Relaxed structures: HgBa2CuO4

In HgBa2CuO4, one Ba atom in 8 was replaced by Y, Cs or La. All runs used one cell of 32 atoms, in which the atoms and the lattice relaxed.

HgBa2CuO4 (P4/mmm), relaxed in PBEsol (Quantum ESPRESSO):
{"group": "P4/mmm", "cell": {"a": 3.865, "c": 9.574}, "sites": [["Ba", "2h", 0.5, 0.5, 0.3029], ["Cu", "1b", 0, 0, 0.5], ["Hg", "1a", 0, 0, 0], ["O", "2e", 0, 0.5, 0.5], ["O", "2g", 0, 0, 0.2062]]}

Y substituting for Ba in HgBa2CuO4 (P4/mmm), 1 in 8, relaxed in PBEsol (Quantum ESPRESSO):
{"group": "I4mm", "cell": {"a": 7.718, "c": 18.657}, "sites": [["Ba", "2a", 0, 0, 0.0975], ["Ba", "2a", 0, 0, 0.3947], ["Ba", "2a", 0, 0, 0.9021], ["Ba", "4b", 0, 0.5, 0.1029], ["Ba", "4b", 0, 0.5, 0.4029], ["Cu", "8c", 0.2495, 0.2495, 0.5039], ["Hg", "8c", 0.2285, 0.2285, 0.747], ["O", "8c", 0.2136, 0.2136, 0.6408], ["O", "8c", 0.2492, 0.2492, 0.8527], ["O", "8d", 0, 0.2373, 0.5048], ["O", "8d", 0, 0.2512, 0.0039], ["Y", "2a", 0, 0, 0.5815]]}

Cs substituting for Ba in HgBa2CuO4 (P4/mmm), 1 in 8, relaxed in PBEsol (Quantum ESPRESSO):
{"group": "I4mm", "cell": {"a": 7.681, "c": 19.401}, "sites": [["Ba", "2a", 0, 0, 0.1], ["Ba", "2a", 0, 0, 0.4023], ["Ba", "2a", 0, 0, 0.8998], ["Ba", "4b", 0, 0.5, 0.0986], ["Ba", "4b", 0, 0.5, 0.3981], ["Cs", "2a", 0, 0, 0.6141], ["Cu", "8c", 0.2481, 0.2481, 0.4995], ["Hg", "8c", 0.2405, 0.2405, 0.2512], ["O", "8c", 0.2326, 0.2326, 0.1501], ["O", "8c", 0.2497, 0.2497, 0.8529], ["O", "8d", 0, 0.2489, 0.9982], ["O", "8d", 0, 0.2581, 0.4958]]}

La substituting for Ba in HgBa2CuO4 (P4/mmm), 1 in 8, relaxed in PBEsol (Quantum ESPRESSO):
{"group": "I4mm", "cell": {"a": 7.749, "c": 18.843}, "sites": [["Ba", "2a", 0, 0, 0.0971], ["Ba", "2a", 0, 0, 0.3962], ["Ba", "2a", 0, 0, 0.9021], ["Ba", "4b", 0, 0.5, 0.101], ["Ba", "4b", 0, 0.5, 0.4029], ["Cu", "8c", 0.2498, 0.2498, 0.002], ["Hg", "8c", 0.2368, 0.2368, 0.7485], ["La", "2a", 0, 0, 0.5871], ["O", "8c", 0.2274, 0.2274, 0.6432], ["O", "8c", 0.2498, 0.2498, 0.3532], ["O", "8d", 0, 0.2412, 0.5033], ["O", "8d", 0, 0.2511, 0.0023]]}
